Relaxed structures: HfCoNi4

One point defect at a time was put into HfCoNi4: Ni vacancy; Co-on-Hf antisite; He interstitial. The perfect cell has 24 atoms. Its lattice was held, and the atoms relaxed.

A neutral Ni vacancy in HfCoNi4 (F-43m), 24-atom cell, spin-polarized, relaxed in PBEsol:
{"group": "R3m", "cell": {"a": 9.33, "c": 11.427}, "sites": [["Co", "3a", 0, 0, 0.246], ["Co", "9b", 0.1701, 0.3403, 0.5839], ["Hf", "3a", 0, 0, 0.9986], ["Hf", "9b", 0.001, 0.5005, 0.0006], ["Ni", "9b", 0.0834, 0.1667, 0.7858], ["Ni", "9b", 0.1632, 0.0816, 0.4662], ["Ni", "9b", 0.1676, 0.3352, 0.9573], ["Ni", "18c", 0.083, 0.4151, 0.7917]]}

A neutral Co-on-Hf antisite in HfCoNi4 (F-43m), 24-atom cell, spin-polarized, relaxed in PBEsol:
{"group": "P-43m", "cell": {"a": 6.598}, "sites": [["Co", "1a", 0, 0, 0], ["Co", "4e", 0.2359, 0.2359, 0.2359], ["Hf", "3c", 0, 0.5, 0.5], ["Ni", "4e", 0.3757, 0.3757, 0.6243], ["Ni", "12i", 0.1228, 0.1228, 0.6273]]}

A neutral He interstitial in HfCoNi4 (F-43m), 24-atom cell, spin-polarized, relaxed in PBEsol:
25
Lattice="6.5976 0 0 0 0 6.5976 0 -6.5976 0" pbc="T T T"
Ni 2.48 -5.813 0.801
Ni 0.801 -4.186 0.776
Ni 5.747 -2.544 0.785
Ni 4.123 -0.858 0.796
Co 5.041 -4.957 1.168
Co 1.621 -1.72 1.618
Ni 0.787 -5.861 2.45
Ni 2.385 -4.15 2.493
Ni 4.065 -2.539 2.456
Ni 5.772 -0.931 2.485
He 4.517 -5.32 2.607
Hf 6.578 -3.352 3.242
Hf 3.196 -0.143 3.29
Ni 2.433 -2.525 4.096
Ni 0.805 -0.898 4.089
Ni 5.819 -5.883 4.191
Ni 4.044 -4.101 4.206
Co 1.636 -5.003 4.9
Co 4.936 -1.707 4.901
Ni 4.08 -5.854 5.704
Ni 5.79 -4.148 5.7
Ni 0.799 -2.535 5.762
Ni 2.464 -0.874 5.78
Hf 3.261 -3.327 6.572
Hf 0.017 -0.084 6.561
